Mg2Cd5Te7 (Imm2)

The starting structure is that of CdTe (F-43m), with 2/7 of the Cd replaced by Mg in one ordered arrangement.

The geometry is from PBEsol (our DFT code, 420 eV cutoff) under symmetry constraints. Single-point runs followed with the hybrid HSE06 (VASP). Values from the machine-learned potential PET-OMat-S follow a separate relaxation.

Computing times, on virtual CPUs of a shared AMD EPYC server
Method | k-points | One run
PBEsol (our DFT code) | 5×5×5 | 88 s on 2 CPUs
r2SCAN (our DFT code) | 5×5×5 | 72 s on 2 CPUs
OFR2 (VASP) | 5×5×5 | not given
r2SCAN0 (VASP) | 3×3×3 | not given
HSE06 (VASP) | 3×3×3 | not given
PET-OMat-S | n/a | under 1 s on 1 CPU
One run is the wall time to compute the 14-atom cell from scratch, at fixed geometry with those k-points, plus any analysis of its bands, orbitals and charges, which differs between methods.

Spin-orbit coupling is left out of the properties listed below, though the crystal holds Te.

data_Mg2Cd5Te7
_symmetry_space_group_name_H-M 'Imm2'
_symmetry_Int_Tables_number 44
_cell_length_a 4.59
_cell_length_b 32.043
_cell_length_c 6.459
_cell_angle_alpha 90
_cell_angle_beta 90
_cell_angle_gamma 90
loop_
_atom_site_label
_atom_site_fract_x
_atom_site_fract_y
_atom_site_fract_z
Mg1 0 0.1429 0.0019
Cd1 0 0.2857 0.9996
Cd2 0 0.4283 0.0002
Cd3 0 0 0.999
Te1 0.5 0 0.2502
Te2 0 0.072 0.7514
Te3 0 0.357 0.7461
Te4 0 0.2137 0.7512

Property | Method and value
Band gap (eV) | PBEsol gives 1.09, HSE06 gives 2.07
Formation energy (eV/atom) | PBEsol gives −0.506, PET-OMat-S gives −0.582
Volume per atom (Å³) | PBEsol gives 33.93, PET-OMat-S gives 35.80
Bulk modulus (GPa) | PBEsol gives 40, PET-OMat-S gives 35

In PBEsol the gap is direct; the valence edge is mainly Te p; the conduction edge is mainly Cd s and Te s. r2SCAN0 typically makes a semiconductor's gap 0.7 eV too wide. The hybrid r2SCAN0 in the program VASP disagrees on the band gap, giving 2.93 eV.

At 0 K, PBEsol finds a vibration that is very soft or unstable, though r2SCAN in our DFT code finds no imaginary vibration at the zone centre.